Relaxed structures: Y8Ge5Sn

In Y8Ge5Sn, one Ge atom in 10 (site 1 of 2) was replaced by As or Sb. All runs used one cell of 28 atoms, in which the atoms and the lattice relaxed.

Y8Ge5Sn (I-4), relaxed in vdW-DF2 (VASP):
{"group": "I-4", "cell": {"a": 9.141, "c": 9.068}, "sites": [["Ge", "2d", 0, 0.5, 0.75], ["Ge", "8g", 0.1264, 0.251, 0.3749], ["Sn", "2a", 0, 0, 0], ["Y", "8g", 0.0616, 0.1882, 0.6867], ["Y", "8g", 0.0678, 0.3231, 0.0632]]}

Y8Ge5Sn (I-4), relaxed in r2SCAN+SOC (our DFT code):
{"group": "I-4", "cell": {"a": 8.947, "c": 8.886}, "sites": [["Ge", "2d", 0, 0.5, 0.75], ["Ge", "8g", 0.1264, 0.2508, 0.3746], ["Sn", "2a", 0, 0, 0], ["Y", "8g", 0.0633, 0.1874, 0.6873], ["Y", "8g", 0.0681, 0.3235, 0.062]]}

As substituting for Ge (site 1 of 2) in Y8Ge5Sn (I-4), 1 in 10, relaxed in r2SCAN (our DFT code):
{"group": "P-4", "cell": {"a": 8.936, "c": 8.874}, "sites": [["As", "1a", 0, 0, 0], ["Ge", "1d", 0.5, 0.5, 0.5], ["Ge", "4h", 0.1264, 0.7514, 0.6262], ["Ge", "4h", 0.2496, 0.3724, 0.876], ["Sn", "2g", 0, 0.5, 0.25], ["Y", "4h", 0.0644, 0.6866, 0.9378], ["Y", "4h", 0.069, 0.8237, 0.3142], ["Y", "4h", 0.187, 0.437, 0.5629], ["Y", "4h", 0.3243, 0.4317, 0.1883]]}

As substituting for Ge (site 1 of 2) in Y8Ge5Sn (I-4), 1 in 10, relaxed in PBEsol (our DFT code):
{"group": "P-4", "cell": {"a": 8.823, "c": 8.765}, "sites": [["As", "1a", 0, 0, 0], ["Ge", "1d", 0.5, 0.5, 0.5], ["Ge", "4h", 0.1272, 0.7511, 0.6251], ["Ge", "4h", 0.2495, 0.3721, 0.8765], ["Sn", "2g", 0, 0.5, 0.2497], ["Y", "4h", 0.0661, 0.6862, 0.9384], ["Y", "4h", 0.0699, 0.8253, 0.3115], ["Y", "4h", 0.1857, 0.4347, 0.5619], ["Y", "4h", 0.3259, 0.4305, 0.19]]}

As substituting for Ge (site 1 of 2) in Y8Ge5Sn (I-4), 1 in 10, relaxed in vdW-DF2 (VASP):
{"group": "P-4", "cell": {"a": 9.13, "c": 9.059}, "sites": [["As", "1a", 0, 0, 0], ["Ge", "1d", 0.5, 0.5, 0.5], ["Ge", "4h", 0.1267, 0.7517, 0.6266], ["Ge", "4h", 0.2493, 0.3726, 0.8757], ["Sn", "2g", 0, 0.5, 0.2502], ["Y", "4h", 0.0635, 0.6868, 0.9371], ["Y", "4h", 0.0691, 0.8234, 0.3158], ["Y", "4h", 0.1877, 0.4387, 0.5634], ["Y", "4h", 0.3239, 0.4323, 0.1872]]}

As substituting for Ge (site 1 of 2) in Y8Ge5Sn (I-4), 1 in 10, relaxed in r2SCAN+SOC (our DFT code):
{"group": "P-4", "cell": {"a": 8.935, "c": 8.872}, "sites": [["As", "1a", 0, 0, 0], ["Ge", "1d", 0.5, 0.5, 0.5], ["Ge", "4h", 0.1265, 0.7514, 0.6262], ["Ge", "4h", 0.2495, 0.3724, 0.8761], ["Sn", "2g", 0, 0.5, 0.2501], ["Y", "4h", 0.0645, 0.6865, 0.9378], ["Y", "4h", 0.069, 0.8238, 0.3143], ["Y", "4h", 0.1869, 0.437, 0.5629], ["Y", "4h", 0.3243, 0.4317, 0.1884]]}

As substituting for Ge (site 1 of 2) in Y8Ge5Sn (I-4), 1 in 10, relaxed in HSE06 (our DFT code):
{"group": "P-4", "cell": {"a": 8.932, "c": 8.869}, "sites": [["As", "1a", 0, 0, 0], ["Ge", "1d", 0.5, 0.5, 0.5], ["Ge", "4h", 0.1265, 0.7515, 0.6263], ["Ge", "4h", 0.2498, 0.3721, 0.876], ["Sn", "2g", 0, 0.5, 0.2499], ["Y", "4h", 0.0641, 0.6866, 0.9378], ["Y", "4h", 0.069, 0.8236, 0.3141], ["Y", "4h", 0.1869, 0.437, 0.5628], ["Y", "4h", 0.3241, 0.4313, 0.1885]]}

Sb substituting for Ge (site 1 of 2) in Y8Ge5Sn (I-4), 1 in 10, relaxed in r2SCAN (our DFT code):
{"group": "P-4", "cell": {"a": 8.991, "c": 8.894}, "sites": [["Ge", "1d", 0.5, 0.5, 0.5], ["Ge", "4h", 0.1287, 0.7515, 0.6263], ["Ge", "4h", 0.2491, 0.3734, 0.876], ["Sb", "1a", 0, 0, 0], ["Sn", "2g", 0, 0.5, 0.2509], ["Y", "4h", 0.0688, 0.6765, 0.9352], ["Y", "4h", 0.0697, 0.8223, 0.3166], ["Y", "4h", 0.1875, 0.4382, 0.563], ["Y", "4h", 0.3236, 0.4344, 0.1885]]}

Sb substituting for Ge (site 1 of 2) in Y8Ge5Sn (I-4), 1 in 10, relaxed in PBEsol (our DFT code):
{"group": "P-4", "cell": {"a": 8.876, "c": 8.786}, "sites": [["Ge", "1d", 0.5, 0.5, 0.5], ["Ge", "4h", 0.1293, 0.7514, 0.626], ["Ge", "4h", 0.2491, 0.3723, 0.8764], ["Sb", "1a", 0, 0, 0], ["Sn", "2g", 0, 0.5, 0.2509], ["Y", "4h", 0.0702, 0.676, 0.9363], ["Y", "4h", 0.0709, 0.8237, 0.3146], ["Y", "4h", 0.1862, 0.4361, 0.562], ["Y", "4h", 0.3251, 0.4329, 0.1902]]}

Sb substituting for Ge (site 1 of 2) in Y8Ge5Sn (I-4), 1 in 10, relaxed in vdW-DF2 (VASP):
{"group": "P-4", "cell": {"a": 9.189, "c": 9.075}, "sites": [["Ge", "1d", 0.5, 0.5, 0.5], ["Ge", "4h", 0.1296, 0.7519, 0.6265], ["Ge", "4h", 0.2486, 0.3738, 0.8757], ["Sb", "1a", 0, 0, 0], ["Sn", "2g", 0, 0.5, 0.2512], ["Y", "4h", 0.0685, 0.6763, 0.9342], ["Y", "4h", 0.0697, 0.822, 0.318], ["Y", "4h", 0.1883, 0.44, 0.5635], ["Y", "4h", 0.3232, 0.4355, 0.1874]]}

Sb substituting for Ge (site 1 of 2) in Y8Ge5Sn (I-4), 1 in 10, relaxed in r2SCAN+SOC (our DFT code):
{"group": "P-4", "cell": {"a": 8.99, "c": 8.891}, "sites": [["Ge", "1d", 0.5, 0.5, 0.5], ["Ge", "4h", 0.1287, 0.7515, 0.6264], ["Ge", "4h", 0.2492, 0.3734, 0.876], ["Sb", "1a", 0, 0, 0], ["Sn", "2g", 0, 0.5, 0.251], ["Y", "4h", 0.0688, 0.6765, 0.9352], ["Y", "4h", 0.0697, 0.8224, 0.3166], ["Y", "4h", 0.1874, 0.4382, 0.563], ["Y", "4h", 0.3236, 0.4343, 0.1886]]}

Sb substituting for Ge (site 1 of 2) in Y8Ge5Sn (I-4), 1 in 10, relaxed in HSE06 (our DFT code):
{"group": "P-4", "cell": {"a": 8.987, "c": 8.886}, "sites": [["Ge", "1d", 0.5, 0.5, 0.5], ["Ge", "4h", 0.1286, 0.7516, 0.6265], ["Ge", "4h", 0.2492, 0.3729, 0.8761], ["Sb", "1a", 0, 0, 0], ["Sn", "2g", 0, 0.5, 0.2509], ["Y", "4h", 0.0686, 0.6768, 0.9354], ["Y", "4h", 0.0699, 0.8223, 0.3164], ["Y", "4h", 0.1873, 0.4382, 0.563], ["Y", "4h", 0.3233, 0.4341, 0.1887]]}
